Relaxed structures: BaIn2O4

In BaIn2O4, a fraction x of the Ba atoms was replaced by Sr. Every composition used one cell of 14 atoms with 2 of these sites, and the atoms and the lattice relaxed.

BaIn2O4 (P21/m), relaxed in HSE06 (VASP):
{"group": "P2_1/m", "cell": {"a": 6.373, "b": 4.349, "c": 8.076, "beta": 101.18}, "sites": [["Ba", "2e", 0.2317, 0.75, 0.4267], ["In", "2e", 0.1556, 0.25, 0.1121], ["In", "2e", 0.3459, 0.75, 0.8683], ["O", "2e", 0.0401, 0.75, 0.6944], ["O", "2e", 0.145, 0.75, 0.0704], ["O", "2e", 0.3623, 0.25, 0.9315], ["O", "2e", 0.4408, 0.25, 0.3109]]}

BaIn2O4 (P21/m), relaxed in rSCAN (VASP):
{"group": "P2_1/m", "cell": {"a": 6.379, "b": 4.35, "c": 8.082, "beta": 101.18}, "sites": [["Ba", "2e", 0.2316, 0.75, 0.427], ["In", "2e", 0.1557, 0.25, 0.1118], ["In", "2e", 0.3457, 0.75, 0.8681], ["O", "2e", 0.0395, 0.75, 0.694], ["O", "2e", 0.1454, 0.75, 0.0705], ["O", "2e", 0.3623, 0.25, 0.9304], ["O", "2e", 0.4406, 0.25, 0.311]]}

BaSrIn4O8 (Pm), relaxed in PBEsol (VASP):
{"group": "Pm", "cell": {"a": 6.325, "b": 4.326, "c": 7.909, "beta": 101.22}, "sites": [["Ba", "1a", 0.7679, 0, 0.5714], ["In", "1a", 0.1562, 0, 0.1157], ["In", "1a", 0.6549, 0, 0.1364], ["In", "1b", 0.345, 0.5, 0.8643], ["In", "1b", 0.8439, 0.5, 0.8841], ["O", "1a", 0.363, 0, 0.9296], ["O", "1a", 0.4371, 0, 0.3209], ["O", "1a", 0.8533, 0, 0.9275], ["O", "1a", 0.9664, 0, 0.315], ["O", "1b", 0.0411, 0.5, 0.6836], ["O", "1b", 0.1457, 0.5, 0.0757], ["O", "1b", 0.5538, 0.5, 0.6779], ["O", "1b", 0.6386, 0.5, 0.072], ["Sr", "1b", 0.2332, 0.5, 0.4259]]}

BaSrIn4O8 (Pm), relaxed in rSCAN (VASP):
{"group": "Pm", "cell": {"a": 6.342, "b": 4.317, "c": 7.952, "beta": 101.26}, "sites": [["Ba", "1a", 0.7681, 0, 0.5706], ["In", "1a", 0.1562, 0, 0.1154], ["In", "1a", 0.655, 0, 0.1353], ["In", "1b", 0.3448, 0.5, 0.8653], ["In", "1b", 0.8438, 0.5, 0.8846], ["O", "1a", 0.3625, 0, 0.9304], ["O", "1a", 0.4371, 0, 0.3178], ["O", "1a", 0.854, 0, 0.9284], ["O", "1a", 0.9659, 0, 0.3124], ["O", "1b", 0.042, 0.5, 0.6863], ["O", "1b", 0.1451, 0.5, 0.075], ["O", "1b", 0.5534, 0.5, 0.681], ["O", "1b", 0.6389, 0.5, 0.0714], ["Sr", "1b", 0.2332, 0.5, 0.4262]]}

SrIn2O4 (P21/m), relaxed in HSE06 (VASP):
{"group": "P2_1/m", "cell": {"a": 6.287, "b": 4.288, "c": 7.811, "beta": 101.13}, "sites": [["In", "2e", 0.1556, 0.25, 0.1188], ["In", "2e", 0.3453, 0.75, 0.8624], ["O", "2e", 0.0388, 0.75, 0.681], ["O", "2e", 0.1454, 0.75, 0.0771], ["O", "2e", 0.3615, 0.25, 0.9293], ["O", "2e", 0.4417, 0.25, 0.3252], ["Sr", "2e", 0.2341, 0.75, 0.4284]]}
